Relaxed structures: PtAg3

In PtAg3, one Pt atom in 9 was replaced by Ni, Ga or Pd. All runs used one cell of 36 atoms, in which the atoms and the lattice relaxed.

PtAg3 (P-6m2), relaxed in PBEsol:
{"group": "P-6m2", "cell": {"a": 2.802, "c": 9.451}, "sites": [["Ag", "1b", 0, 0, 0.5], ["Ag", "2i", "2/3", "1/3", 0.2488], ["Pt", "1a", 0, 0, 0]]}

Ni substituting for Pt in PtAg3 (P-6m2), 1 in 9, relaxed in r2SCAN:
{"group": "P-6m2", "cell": {"a": 8.472, "c": 9.528}, "sites": [["Ag", "1b", 0, 0, 0.5], ["Ag", "1d", "1/3", "2/3", 0.5], ["Ag", "1f", "2/3", "1/3", 0.5], ["Ag", "6m", 0.0003, 0.3332, 0.5], ["Ag", "6n", 0.1101, 0.2202, 0.245], ["Ag", "6n", 0.1109, 0.5555, 0.2476], ["Ag", "6n", 0.4442, 0.2221, 0.2483], ["Ni", "1a", 0, 0, 0], ["Pt", "1c", "1/3", "2/3", 0], ["Pt", "1e", "2/3", "1/3", 0], ["Pt", "6l", 0.3301, 0.0003, 0]]}

Ni substituting for Pt in PtAg3 (P-6m2), 1 in 9, relaxed in PBEsol:
{"group": "P-6m2", "cell": {"a": 8.395, "c": 9.417}, "sites": [["Ag", "1b", 0, 0, 0.5], ["Ag", "1d", "1/3", "2/3", 0.5], ["Ag", "1f", "2/3", "1/3", 0.5], ["Ag", "6m", 0.0003, 0.3332, 0.5], ["Ag", "6n", 0.1102, 0.2203, 0.2454], ["Ag", "6n", 0.1109, 0.5555, 0.2482], ["Ag", "6n", 0.4442, 0.2221, 0.2487], ["Ni", "1a", 0, 0, 0], ["Pt", "1c", "1/3", "2/3", 0], ["Pt", "1e", "2/3", "1/3", 0], ["Pt", "6l", 0.3307, 0.0003, 0]]}

Ga substituting for Pt in PtAg3 (P-6m2), 1 in 9, relaxed in r2SCAN:
{"group": "P-6m2", "cell": {"a": 8.499, "c": 9.544}, "sites": [["Ag", "1b", 0, 0, 0.5], ["Ag", "1d", "1/3", "2/3", 0.5], ["Ag", "1f", "2/3", "1/3", 0.5], ["Ag", "6m", 0.3338, 0.0002, 0.5], ["Ag", "6n", 0.1112, 0.5556, 0.2474], ["Ag", "6n", 0.1113, 0.2226, 0.2483], ["Ag", "6n", 0.4443, 0.2221, 0.2479], ["Ga", "1a", 0, 0, 0], ["Pt", "1c", "1/3", "2/3", 0], ["Pt", "1e", "2/3", "1/3", 0], ["Pt", "6l", 0.332, 0.0005, 0]]}

Ga substituting for Pt in PtAg3 (P-6m2), 1 in 9, relaxed in PBEsol:
{"group": "P-6m2", "cell": {"a": 8.424, "c": 9.425}, "sites": [["Ag", "1b", 0, 0, 0.5], ["Ag", "1d", "1/3", "2/3", 0.5], ["Ag", "1f", "2/3", "1/3", 0.5], ["Ag", "6m", 0.3336, 0.0001, 0.5], ["Ag", "6n", 0.1112, 0.5556, 0.2482], ["Ag", "6n", 0.1113, 0.2226, 0.248], ["Ag", "6n", 0.4442, 0.2221, 0.2484], ["Ga", "1a", 0, 0, 0], ["Pt", "1c", "1/3", "2/3", 0], ["Pt", "1e", "2/3", "1/3", 0], ["Pt", "6l", 0.3331, 0.0005, 0]]}

Pd substituting for Pt in PtAg3 (P-6m2), 1 in 9, relaxed in r2SCAN:
{"group": "P-6m2", "cell": {"a": 8.497, "c": 9.537}, "sites": [["Ag", "1b", 0, 0, 0.5], ["Ag", "1d", "1/3", "2/3", 0.5], ["Ag", "1f", "2/3", "1/3", 0.5], ["Ag", "6m", 0.3332, 0, 0.5], ["Ag", "6n", 0.1111, 0.2221, 0.2469], ["Ag", "6n", 0.1111, 0.5555, 0.2487], ["Ag", "6n", 0.444, 0.222, 0.248], ["Pd", "1a", 0, 0, 0], ["Pt", "1c", "1/3", "2/3", 0], ["Pt", "1e", "2/3", "1/3", 0], ["Pt", "6l", 0.0001, 0.3348, 0]]}

Pd substituting for Pt in PtAg3 (P-6m2), 1 in 9, relaxed in PBEsol:
{"group": "P-6m2", "cell": {"a": 8.416, "c": 9.429}, "sites": [["Ag", "1b", 0, 0, 0.5], ["Ag", "1d", "1/3", "2/3", 0.5], ["Ag", "1f", "2/3", "1/3", 0.5], ["Ag", "6m", 0.3332, 0, 0.5], ["Ag", "6n", 0.1111, 0.2221, 0.2475], ["Ag", "6n", 0.1111, 0.5555, 0.2491], ["Ag", "6n", 0.444, 0.222, 0.2485], ["Pd", "1a", 0, 0, 0], ["Pt", "1c", "1/3", "2/3", 0], ["Pt", "1e", "2/3", "1/3", 0], ["Pt", "6l", 0.0001, 0.3345, 0]]}
